Relaxed structures: Cr3C2

In Cr3C2, every Cr atom was replaced by Fe, Nb or Ta. Each began in the structure of Cr3C2, and the atoms and the lattice relaxed within its symmetry.

Cr3C2 (Cmcm), relaxed in PBEsol:
{"group": "Cmcm", "cell": {"a": 2.787, "b": 9.113, "c": 6.833}, "sites": [["C", "4a", 0, 0, 0], ["C", "4c", 0, 0.2535, 0.25], ["Cr", "4c", 0, 0.0991, 0.75], ["Cr", "8f", 0, 0.3567, 0.57]]}

Cr3C2 (Cmcm), relaxed in HISS:
{"group": "Cmcm", "cell": {"a": 2.762, "b": 9.109, "c": 6.693}, "sites": [["C", "4a", 0, 0, 0], ["C", "4c", 0, 0.2549, 0.25], ["Cr", "4c", 0, 0.1002, 0.75], ["Cr", "8f", 0, 0.3569, 0.5668]]}

Nb3C2 (Cmcm), unstable to distortion according to a learned potential, relaxed in HSE06:
{"group": "Cmcm", "cell": {"a": 3.141, "b": 10.165, "c": 7.763}, "sites": [["C", "4a", 0, 0, 0], ["C", "4c", 0, 0.2617, 0.25], ["Nb", "4c", 0, 0.0885, 0.75], ["Nb", "8f", 0, 0.3616, 0.5725]]}

Nb3C2 (Cmcm), unstable to distortion according to a learned potential, relaxed in HISS:
{"group": "Cmcm", "cell": {"a": 3.136, "b": 10.145, "c": 7.732}, "sites": [["C", "4a", 0, 0, 0], ["C", "4c", 0, 0.2627, 0.25], ["Nb", "4c", 0, 0.0879, 0.75], ["Nb", "8f", 0, 0.3614, 0.5723]]}

Ta3C2 (Cmcm), unstable to distortion according to a learned potential, relaxed in HSE06:
{"group": "Cmcm", "cell": {"a": 3.114, "b": 10.166, "c": 7.814}, "sites": [["C", "4a", 0, 0, 0], ["C", "4c", 0, 0.2601, 0.25], ["Ta", "4c", 0, 0.0891, 0.75], ["Ta", "8f", 0, 0.362, 0.5733]]}

Ta3C2 (Cmcm), unstable to distortion according to a learned potential, relaxed in HISS:
{"group": "Cmcm", "cell": {"a": 3.106, "b": 10.143, "c": 7.781}, "sites": [["C", "4a", 0, 0, 0], ["C", "4c", 0, 0.2611, 0.25], ["Ta", "4c", 0, 0.0884, 0.75], ["Ta", "8f", 0, 0.3617, 0.573]]}
